Computed properties of Sr2Zn2O2SeTe (P3m1)

This crystal was modelled from Ba2Zn2O2SeTe (P3m1) by replacing Ba by Sr.

Method
The geometry is from r2SCAN (our DFT code, 500 eV cutoff) under symmetry constraints. Single-point runs followed with the hybrid HSE06 (VASP).

Computing times, on virtual CPUs of a shared AMD EPYC server
Method | k-points | One run
r2SCAN (our DFT code) | 8×8×2 | 60 s on 1 CPU
r2SCAN+D4 (VASP) | 8×8×2 | not given
HSE06 (VASP) | 4×4×1 | not given
Hartree-Fock (VASP) | 4×4×1 | not given
One run is the wall time to compute the 8-atom cell from scratch, at fixed geometry with those k-points, plus any analysis of its bands, orbitals and charges, which differs between methods.

Spin-orbit coupling is left out of the properties listed below, though the crystal holds Te. For the thermal conductivity, force constants were fitted to randomly displaced supercells, with k-meshes of their own, for the phonons' Boltzmann equation with three-phonon, four-phonon and isotope scattering. The crystal is perfect, ordered and at its 0 K volume, and conduction and scattering by electrons are left out. With r2SCAN or PBEsol, half of about 90 measured crystals came within a fifth and nine in ten within a factor of 2, not counting the softest and most anharmonic, for which no value is given. A random alloy can conduct several times less than an ordered one, and tens of times less if its masses differ widely. A learned potential lacks long-range dipole forces, and is typically 10 to 25% from DFT.

Properties
Property | Method and value
Band gap (eV) | r2SCAN gives 1.50, HSE06 gives 1.95
Formation energy (eV/atom) | r2SCAN gives −1.910
Volume per atom (Å³) | r2SCAN gives 22.04
Mean lattice thermal conductivity at 300 K (W/(m K)) | r2SCAN gives 4.21

In r2SCAN the gap is direct; the valence edge is mainly Te p. Hartree-Fock typically makes a semiconductor's gap 5.9 eV too wide. Hartree-Fock in the program VASP disagrees on the band gap, giving 7.90 eV. Local-orbital PBEsol+D3 in the program PySCF disagrees on the band gap, giving 0.72 eV.

Stability
At 0 K, r2SCAN finds no imaginary vibration at the zone centre.

Structure
The crystal is trigonal (P3m1). Its primitive cell in fractional coordinates:
a, b, c = 4.107, 4.107, 12.07 Å; α, β, γ = 90°, 90°, 120°
O 0.6667 0.3333 0.4277
O 0.6667 0.3333 0.9476
Zn 0.6667 0.3333 0.2712
Zn 0.6667 0.3333 0.7909
Se 0.3333 0.6667 0.1974
Te 0 0 0.697
Sr 0 0 0.9993
Sr 0.3333 0.6667 0.4796